WTi2ReS8 (Pmm2)

This crystal was derived from WMo2ReS8 (Pmm2; itself made from MoS2 by substitution) by replacing Mo by Ti.

Method
VASP relaxed the cell in r2SCAN+D3(BJ), with PBE PAW potentials (S, Ti_sv, W_sv, Re), a 500 eV cutoff, Gaussian smearing of 0.1 eV. A copy was also relaxed with rev-vdW-DF2 (Quantum ESPRESSO).

Computing times, on virtual CPUs of a shared Intel Xeon server
Method | k-points | One run
r2SCAN+D3(BJ) (VASP) | 10×3×6 | not given
r2SCAN+D3(BJ) (GPAW) | 10×3×6 | 4.1 min on 8 CPUs
rev-vdW-DF2 (Quantum ESPRESSO) | 10×3×6 | not given
r2SCAN+rVV10 (VASP) | 10×3×6 | not given
One run is the wall time to compute the 12-atom cell from scratch, at fixed geometry with those k-points, plus any analysis of its bands, orbitals and charges, which differs between methods.

The formation energy's elemental references include the S8 molecule. The density of states is a broadened average over interpolated bands, and can be 20% or more from the value at the Fermi level itself.

Structure
{"space_group": "Pmm2 (No. 25)", "abc_angstrom": [3.199, 12.134, 5.645], "angles": [90, 90, 90], "sites": [["S", "2h", 0.5, 0.3769, 0.829], ["S", "2h", 0.5, 0.1285, 0.1646], ["S", "2g", 0, 0.3741, 0.3393], ["S", "2g", 0, 0.1241, 0.6673], ["Ti", "1d", 0.5, 0.5, 0.1779], ["Ti", "1a", 0, 0, 0.3152], ["W", "1c", 0.5, 0, 0.8423], ["Re", "1b", 0, 0.5, 0.6643]]}

Properties
Formation energy (eV/atom): r2SCAN+D3(BJ) gives −1.102, rev-vdW-DF2 gives −1.067
Volume per atom (Å³): r2SCAN+D3(BJ) gives 18.26, rev-vdW-DF2 gives 18.25
Density of states within 0.4 eV of E_F (states/eV per atom): r2SCAN+D3(BJ) gives 0.36, rev-vdW-DF2 gives 0.43

It has no band gap in r2SCAN+D3(BJ), and the states at the Fermi level are mainly Ti d, W d and S p.